Trigonal Fe2Zn2Ge from first principles

This crystal was built from Co2Al2Ge (P-3m1) by replacing Al by Zn, then replacing Co by Fe.

The geometry is from r2SCAN (our DFT code, 500 eV cutoff) under symmetry constraints. Values from the hybrid HSE06 (our DFT code) and PBEsol (our DFT code) follow a separate relaxation.

Computing times, on virtual CPUs of a shared AMD EPYC server
Method | k-points | One run
r2SCAN (our DFT code) | 12×12×8 | 95 s on 1 CPU
PBEsol (our DFT code) | 12×12×8 | 52 s on 1 CPU
LAK (VASP) | 12×12×8 | not given
HSEsol (our DFT code) | 10×10×7 | 42 s on 12 CPUs
HSE06 (our DFT code) | 10×10×7 | 46 s on 12 CPUs
RPA@PBEsol (VASP) | n/a | not given
PBEsol+DMFT (w2dynamics) | 14×14×10 | not given
One run is the wall time to compute the 5-atom cell from scratch, at fixed geometry with those k-points, plus any analysis of its bands, orbitals and charges, which differs between methods. The RPA's time for a cell covers about twenty starts of its program, on the primitive cell and several k-meshes, which count as one run. DMFT's k-points and times are for primitive cells, which can have fewer atoms, and one run covers its bands and all the iterations of its loop.

r2SCAN tends to overstate a metal's moments. HSE06 tends to make a metal's bands too wide and its moments too large, so a GGA is often nearer to measurement. The density of states is a broadened average over interpolated bands, and can be 20% or more from the value at the Fermi level itself. Bulk Fe2Zn2Ge was computed with parallel spins. At its relaxed geometry under PBEsol, one antiparallel start ends within 15 meV per magnetic atom, so the true order is left open. That test may not hold for r2SCAN, which finds much larger moments.

The crystal is trigonal (P-3m1). Its primitive cell in JSON:
{"lattice_angstrom": [[2.0481, 0.0, 3.5474], [2.0481, 0.0, -3.5474], [0.0, 5.0564, 0.0]], "species": ["Zn", "Zn", "Fe", "Fe", "Ge"], "fractional": [[0.3333, 0.6667, 0.6038], [0.6667, 0.3333, 0.3962], [0.3333, 0.6667, 0.0953], [0.6667, 0.3333, 0.9047], [0.0, 0.0, 0.0]]}

Formation energy (eV/atom): r2SCAN gives 0.080, HSE06 gives 0.088, PBEsol gives 0.007
Spin moment per atom (μB): r2SCAN gives 0.94, HSE06 gives 1.07, PBEsol gives 0.71
Volume per atom (Å³): r2SCAN gives 14.69, HSE06 gives 15.50, PBEsol gives 13.97
Bulk modulus (GPa): HSE06 gives 89, PBEsol gives 117
Density of states at E_F (states/eV per atom): r2SCAN gives 0.42, HSE06 gives 0.23, PBEsol gives 0.60

It has no band gap in r2SCAN. It has none in HSEsol or HSE06 either. Dynamical mean-field theory (PBEsol+DMFT in w2dynamics; U = 6.6 eV and J = 0.82 eV on Fe d) describes the paramagnet at 600 K. Such results depend on U and J. The paramagnet is a metal whose quasiparticles are damped, so its mass enhancement is rough. It has a mass enhancement of 3.6 and unscreened d moments of up to 1.4 μB.

At 0 K, r2SCAN finds no imaginary vibration at the zone centre. In r2SCAN it is unstable against its elements. The RPA's numerical error is about 5 meV per atom in a crystal with a clear gap and 15 in one without (40 in a magnetic metal), or at times three times that, so it doesn't resolve smaller differences. Its formation energies count from magnetic elements whose own energies can be 0.1 to 0.2 eV per atom off. In RPA@PBEsol (VASP), at the r2SCAN geometry and so with some strain energy, this crystal's formation energy from the elements is 0.018 eV/atom.